Relaxed structures: ZrTi5N6

One point defect at a time was put into ZrTi5N6: N vacancy (next to 5 Ti and 1 Zr); Ti vacancy (site 2 of 3). The perfect cell has 36 atoms. Its lattice was held, and the atoms relaxed.

A neutral N vacancy (next to 5 Ti and 1 Zr) in ZrTi5N6 (C2/m), 36-atom cell, relaxed in PBEsol:
35
Lattice="1.3876 3.0186 -5.881 -6.592 -1.5093 -0.0002 -1.3876 6.0371 5.881" pbc="T T T"
Ti -1.078 3.035 -4.913
N 1.056 3.015 -4.488
Ti -3.415 1.435 -4.021
N -1.46 1.518 -3.438
N -1.446 4.52 -3.435
Zr 0.665 4.534 -2.953
Zr 0.691 1.516 -2.942
Ti -1.774 6.01 -1.953
Ti -1.678 3.015 -1.909
N -6.257 1.51 -1.395
N -6.253 4.528 -1.392
Ti -4.163 1.424 -0.896
Ti -4.154 4.601 -0.867
N -2.097 1.51 -0.497
N -2.087 4.525 -0.496
N -2.076 7.55 -0.491
Ti -0.013 1.507 0.002
Ti 0 4.525 -0.009
Ti -0.019 7.546 -0.009
N -4.522 -0.009 0.507
N -4.506 3.03 0.472
N -4.517 6.037 0.488
Ti -2.453 3.008 0.922
Ti -2.454 6.039 0.946
N -6.915 1.513 1.393
N -0.335 6.036 1.393
Ti -4.801 1.598 1.89
Ti -4.815 4.521 1.975
N -2.825 4.527 2.442
Zr -7.282 3.01 2.941
N -5.157 6.046 3.433
N -5.151 3.007 3.451
Ti -3.179 6.061 3.95
N -7.645 4.527 4.483
Ti -5.491 4.533 4.909

A neutral Ti vacancy (site 2 of 3) in ZrTi5N6 (C2/m), 36-atom cell, relaxed in PBEsol:
{"group": "P-1", "cell": {"a": 6.754, "b": 6.763, "c": 8.542, "alpha": 89.97, "beta": 71.52, "gamma": 72.54}, "sites": [["N", "2i", 0.0155, 0.9995, 0.2482], ["N", "2i", 0.1138, 0.6585, 0.9715], ["N", "2i", 0.1156, 0.6541, 0.4711], ["N", "2i", 0.2175, 0.3424, 0.6944], ["N", "2i", 0.2244, 0.333, 0.1941], ["N", "2i", 0.3394, 0.9975, 0.4076], ["N", "2i", 0.3414, 0.9987, 0.9188], ["N", "2i", 0.4468, 0.6664, 0.1383], ["N", "2i", 0.4471, 0.6577, 0.6376], ["Ti", "2i", 0.1056, 0.6629, 0.7124], ["Ti", "2i", 0.1187, 0.6632, 0.2313], ["Ti", "2i", 0.2136, 0.3253, 0.443], ["Ti", "2i", 0.2215, 0.3382, 0.9471], ["Ti", "2i", 0.3301, 0.9995, 0.1738], ["Ti", "2i", 0.4348, 0.6667, 0.3889], ["Ti", "2i", 0.4471, 0.6615, 0.8894], ["Zr", "1a", 0, 0, 0], ["Zr", "2i", 0.3174, 0.001, 0.6619]]}
